Relaxed structures: Fe4O5

In Fe4O5, every Fe atom was replaced by Al, Cr or Mn. Each began in the structure of Fe4O5, and the atoms and the lattice relaxed within its symmetry.

Fe4O5 (Cmcm), spin-polarized, not the ground state, unstable to distortion according to a learned potential, relaxed in PBE:
{"group": "Cmcm", "cell": {"a": 2.857, "b": 9.791, "c": 13.041}, "sites": [["Fe", "4a", 0, 0, 0], ["Fe", "4c", 0, 0.4811, 0.75], ["Fe", "8f", 0, 0.2473, 0.6221], ["O", "4c", 0, 0.1366, 0.75], ["O", "8f", 0, 0.1057, 0.1454], ["O", "8f", 0, 0.3678, 0.0472]]}

Al4O5 (Cmcm), unstable to distortion according to a learned potential, relaxed in PBE:
{"group": "Cmcm", "cell": {"a": 2.806, "b": 10.278, "c": 12.366}, "sites": [["Al", "4a", 0, 0, 0], ["Al", "4c", 0, 0.4887, 0.25], ["Al", "8f", 0, 0.2301, 0.6097], ["O", "4c", 0, 0.1898, 0.75], ["O", "8f", 0, 0.1704, 0.064], ["O", "8f", 0, 0.4254, 0.0903]]}

Al4O5 (Cmcm), held on the lattice of Fe4O5, relaxed in PBE:
{"group": "Cmcm", "cell": {"a": 2.857, "b": 9.791, "c": 13.041}, "sites": [["Al", "4a", 0, 0, 0], ["Al", "4c", 0, 0.4908, 0.25], ["Al", "8f", 0, 0.2376, 0.6188], ["O", "4c", 0, 0.1619, 0.75], ["O", "8f", 0, 0.1663, 0.0712], ["O", "8f", 0, 0.4227, 0.0894]]}
